Crystal record: NiGa2O4 (P-3m1)

This crystal was modelled from CrGa2S4 (P-3m1) by replacing S by O, then replacing Cr by Ni.

Method
The geometry is from rVV10 (our DFT code, 420 eV cutoff) under symmetry constraints. Single-point runs followed with TASK (VASP). Values from r2SCAN+rVV10 (our DFT code) follow a separate relaxation.

Computing times, on virtual CPUs of a shared AMD EPYC server
Method | k-points | One run
rVV10 (our DFT code) | 13×13×4 | 47 s on 1 CPU
r2SCAN+rVV10 (our DFT code) | 13×13×4 | 38 s on 1 CPU
TASK (VASP) | 13×13×4 | not given
HSE06 (our DFT code) | 11×11×3 | 48 s on 6 CPUs
HSE06 (VASP) | 10×10×4 | not given
PBEsol+DMFT (w2dynamics) | 18×18×6 | not given
One run is the wall time to compute the 7-atom cell from scratch, at fixed geometry with those k-points, plus any analysis of its bands, orbitals and charges, which differs between methods. HSE06 (VASP) takes its exact exchange from every second k-point along each axis. DMFT's k-points and times are for primitive cells, which can have fewer atoms, and one run covers its bands and all the iterations of its loop.

TASK is a meta-GGA for band gaps, whose exchange depends strongly on the kinetic energy density, with LDA correlation. The density of states is a broadened average over interpolated bands, and can be 20% or more from the value at the Fermi level itself. Bulk NiGa2O4 was computed with parallel spins. At its relaxed geometry under rVV10, the lower of two antiparallel starts ends within 15 meV per magnetic atom, so the true order is left open. The geometry comes from the rVV10 functional, which tends to make lattice constants too large, by up to about 3%.

Structure
The crystal is trigonal, P-3m1 (No. 164), with a = 3.158 Å, c = 9.281 Å. Its sites are O 2d (1/3, 2/3, 0.111), 2d (2/3, 1/3, 0.375); Ni 1a (0, 0, 0); Ga 2d (1/3, 2/3, 0.308).

Stability
At 0 K, rVV10 finds no imaginary vibration at the zone centre.

Properties
Property | rVV10 | r2SCAN+rVV10 | TASK
Band gap (eV) | 0.00 | 0.00 | 0.42
Formation energy (eV/atom) | −1.582 | −1.783 | n/a
Spin moment per atom (μB) | 0.28 | 0.29 | 0.29
Volume per atom (Å³) | 11.45 | 10.83 | n/a
Bulk modulus (GPa) | 105 | 119 | n/a
Density of states at E_F (states/eV per atom) | 0.17 | 0.05 | n/a
Shear modulus (GPa) | 48 | 53 | n/a
Highest phonon at Γ (cm⁻¹) | 671 | 789 | n/a

It has no band gap in rVV10, and the states at the Fermi level are mainly Ni d and O p. Dynamical mean-field theory (PBEsol+DMFT in w2dynamics; U = 8.9 eV and J = 0.93 eV on Ni d; a static U of 8 eV on O p) describes the paramagnet at 600 K. Such results depend on U and J, and a gap is typically 0.6 eV off. The paramagnet is an insulator, whose gap is set by a wide band with few states. It has a gap of about 1.5 eV and unscreened d moments of up to 1.9 μB.

Experiment
A sample of this composition has been made, with a cell that fits Fd-3m (quoted by Egbo et al., 2025).